Relaxed structures: CrB

Films of CrB with (001) faces were cut to different thicknesses. Each has the bulk's composition, and bare surfaces. The in-plane lattice was held at the bulk's, and all atoms relaxed.

The (001) surface of CrB (Cmcm), 4.3 Å film, spin-polarized, relaxed in PBEsol (GPAW):
6
Lattice="4.1501 -0.0017 0 -1.0104 2.7157 0 0 0 15.8938" pbc="T T F"
B 3.203 1.192 6.498
Cr 1.041 0.387 6.597
B -0.035 1.533 7.947
Cr 2.058 2.312 7.947
Cr 1.041 0.387 9.297
B 3.203 1.192 9.395

The (001) surface of CrB (Cmcm), 5.8 Å film, spin-polarized, relaxed in PBEsol (GPAW):
8
Lattice="4.1501 -0.0017 0 -1.0104 2.7157 0 0 0 17.3407" pbc="T T F"
B 3.202 1.191 6.491
Cr 1.056 0.393 6.594
B -0.032 1.534 7.939
Cr 2.071 2.316 7.939
Cr 1.068 0.397 9.401
B 3.172 1.18 9.402
Cr 2.084 2.321 10.747
B -0.062 1.523 10.85

The (001) surface of CrB (Cmcm), 7.2 Å film, spin-polarized, relaxed in PBEsol (GPAW):
10
Lattice="4.1501 -0.0017 0 -1.0104 2.7157 0 0 0 18.7877" pbc="T T F"
B 3.198 1.19 6.495
Cr 1.048 0.39 6.583
B -0.031 1.534 7.938
Cr 2.065 2.314 7.944
Cr 1.059 0.394 9.394
B 3.171 1.18 9.394
Cr 2.065 2.314 10.844
B -0.031 1.534 10.85
Cr 1.048 0.39 12.205
B 3.198 1.19 12.293

The (001) surface of CrB (Cmcm), 8.7 Å film, spin-polarized, relaxed in PBEsol (GPAW):
12
Lattice="4.1501 -0.0017 0 -1.0104 2.7157 0 0 0 20.2346" pbc="T T F"
B 3.206 1.193 6.493
Cr 1.053 0.392 6.591
B -0.031 1.534 7.938
Cr 2.069 2.316 7.939
Cr 1.062 0.395 9.388
B 3.169 1.179 9.397
B -0.029 1.535 10.837
Cr 2.077 2.319 10.846
Cr 1.07 0.398 12.296
B 3.171 1.18 12.297
Cr 2.087 2.322 13.644
B -0.066 1.521 13.742
